Monoclinic Sr2As5P from first principles

Sr2As5P was modelled from SrP3 (C2/m) by replacing 83.3% of the P by As in an ordered pattern.

The geometry is from r2SCAN (VASP, 450 eV cutoff) under symmetry constraints. Values from PBEsol (VASP) and the machine-learned potential MACE-MPA-0 follow a separate relaxation.

Computing times, on virtual CPUs of a shared Intel Xeon server
Method | k-points | One run
r2SCAN (VASP) | 6×6×7 | 3.4 min on 2 CPUs
PBEsol (VASP) | 6×6×7 | 2.7 min on 1 CPU
HSE06 (VASP) | 6×6×6 | 13 min on 16 CPUs
MACE-MPA-0 | n/a | under 1 s on 1 CPU
One run is the wall time to compute the 8-atom cell from scratch, at fixed geometry with those k-points, plus any analysis of its bands, orbitals and charges, which differs between methods. HSE06 (VASP) takes its exact exchange from every second k-point along each axis.

The formation energy's elemental references include orthorhombic P. Optical values are for the mean permittivity over polarisations, from direct transitions, broadened by 0.1 eV or more, and lack excitons, local fields and phonons. They have a k-mesh of their own (10×10×10), which can leave them a few per cent off. Free electrons have Gaussian fillings of 0.2 eV here, and an assumed damping of 0.1 eV. In tests on known metals, the reflectance of orange or red light was typically 5 points off, but up to 30 in coloured ones such as copper and gold.

Property | Method and value
Formation energy (eV/atom) | r2SCAN gives −0.737, PBEsol gives −0.610, MACE-MPA-0 gives −0.608
Volume per atom (Å³) | r2SCAN gives 25.01, PBEsol gives 23.85, MACE-MPA-0 gives 24.98
Reflectance at 589 nm (%) | r2SCAN gives 37.4, PBEsol gives 44.6
Refractive index at 589 nm | r2SCAN gives 3.90, PBEsol gives 4.34

It has no band gap in r2SCAN, and the states at the Fermi level are mainly As p.

At 0 K, MACE-MPA-0 finds no imaginary vibration in a supercell of 64 atoms. Its r2SCAN energy of mixing from SrP3 and SrAs3 in the C2/m structure is +9 meV/atom.

The crystal is monoclinic (Cm). Its primitive cell in JSON:
{"lattice_angstrom": [[4.7999, -3.8326, 0.0252], [4.7999, 3.8326, 0.0252], [-2.3353, 0.0, 5.4249]], "species": ["P", "As", "As", "As", "As", "As", "Sr", "Sr"], "fractional": [[0.4978, 0.4978, 0.202], [0.498, 0.498, 0.8], [0.9065, 0.3694, 0.8089], [0.1099, 0.6241, 0.1944], [0.6241, 0.1099, 0.1944], [0.3694, 0.9065, 0.8089], [0.1636, 0.1636, 0.3375], [0.8307, 0.8307, 0.6539]]}